HfTi4S5Se5 (P3m1)

The starting structure is that of HfTi4Se10 (P-3m1), with half of the Se replaced by S in one ordered arrangement.

Structure relaxed by r2SCAN+D3(BJ) in the program VASP. Relaxed separately: PBE+D3(BJ) (VASP) and LDA (GPAW).

Computing times, on virtual CPUs of a shared server
Method | k-points | One run
r2SCAN+D3(BJ) (VASP) | 10×10×1 | not given
r2SCAN+D3(BJ) (GPAW) | 10×10×1 | 3.4 min on 8 CPUs
PBE+D3(BJ) (VASP) | 10×10×1 | not given
LDA (GPAW) | 10×10×1 | 2 min on 8 CPUs
SCAN (GPAW) | 10×10×1 | 3.1 min on 8 CPUs
One run is the wall time to compute the 15-atom cell from scratch, at fixed geometry with those k-points, plus any analysis of its bands, orbitals and charges, which differs between methods.

The density of states is a broadened average over interpolated bands, and can be 20% or more from the value at the Fermi level itself. The orbitals' densities at the program's own Fermi level add up to more than the r2SCAN+D3(BJ) density of states. Two such values in three are over 10% too low, and some by half. The formation energy's elemental references include the S8 molecule.

The crystal is trigonal (P3m1). Its primitive cell in extended XYZ format, in Å:
15
Lattice="3.5179 0 0 -1.7589 3.0466 0 0 0 29.472" pbc="T T T"
S 1.759 1.016 7.351
S 1.759 1.016 1.513
S 1.759 1.016 19.287
S 0 2.031 28.091
S 0 2.031 10.074
Ti 0 0 8.71
Ti 0 0 2.827
Ti 0 0 26.777
Ti 0 0 20.605
Se 1.759 1.016 25.207
Se 1.759 1.016 13.027
Se 0 2.031 4.397
Se 0 2.031 22.172
Se 0 2.031 16.326
Hf 0 0 14.675

Formation energy (eV/atom): r2SCAN+D3(BJ) gives −1.471, PBE+D3(BJ) gives −1.288, LDA gives −1.334
Density of states within 0.4 eV of E_F (states/eV per atom): r2SCAN+D3(BJ) gives 0.18, PBE+D3(BJ) gives 0.27, LDA gives 0.29

The tight-binding model GFN1-xTB has no result, as it failed a test of convergence.